Relaxed structures: TiSi2

Biaxial strain was applied to TiSi2 in the (010) plane. Positive strain is tensile. The atoms and the rest of the lattice relaxed, so that the only stress is the imposed one.

TiSi2 (Fddd), -3% biaxial strain in the (010) plane, relaxed in PBE:
{"group": "Fddd", "origin": 2, "cell": {"a": 4.663, "b": 8.302, "c": 8.315}, "sites": [["Si", "16g", 0.125, 0.125, 0.4613], ["Ti", "8a", 0.125, 0.125, 0.125]]}

TiSi2 (Fddd), -1.5% biaxial strain in the (010) plane, relaxed in PBE:
{"group": "Fddd", "origin": 2, "cell": {"a": 4.736, "b": 8.292, "c": 8.43}, "sites": [["Si", "16f", 0.125, 0.2884, 0.125], ["Ti", "8b", 0.125, 0.125, 0.625]]}

TiSi2 (Fddd), +1.5% biaxial strain in the (010) plane, relaxed in PBE:
{"group": "Fddd", "origin": 2, "cell": {"a": 4.88, "b": 8.251, "c": 8.687}, "sites": [["Si", "16f", 0.125, 0.2879, 0.125], ["Ti", "8b", 0.125, 0.125, 0.625]]}

TiSi2 (Fddd), +3% biaxial strain in the (010) plane, relaxed in PBE:
{"group": "Fddd", "origin": 2, "cell": {"a": 4.952, "b": 8.232, "c": 8.816}, "sites": [["Si", "16f", 0.125, 0.2877, 0.125], ["Ti", "8b", 0.125, 0.125, 0.625]]}

TiSi2 (Fddd), +3% biaxial strain in the (010) plane, other dimensions held, relaxed in PBE:
{"group": "Fddd", "origin": 2, "cell": {"a": 4.952, "b": 8.271, "c": 8.816}, "sites": [["Si", "16f", 0.125, 0.2877, 0.125], ["Ti", "8b", 0.125, 0.125, 0.625]]}
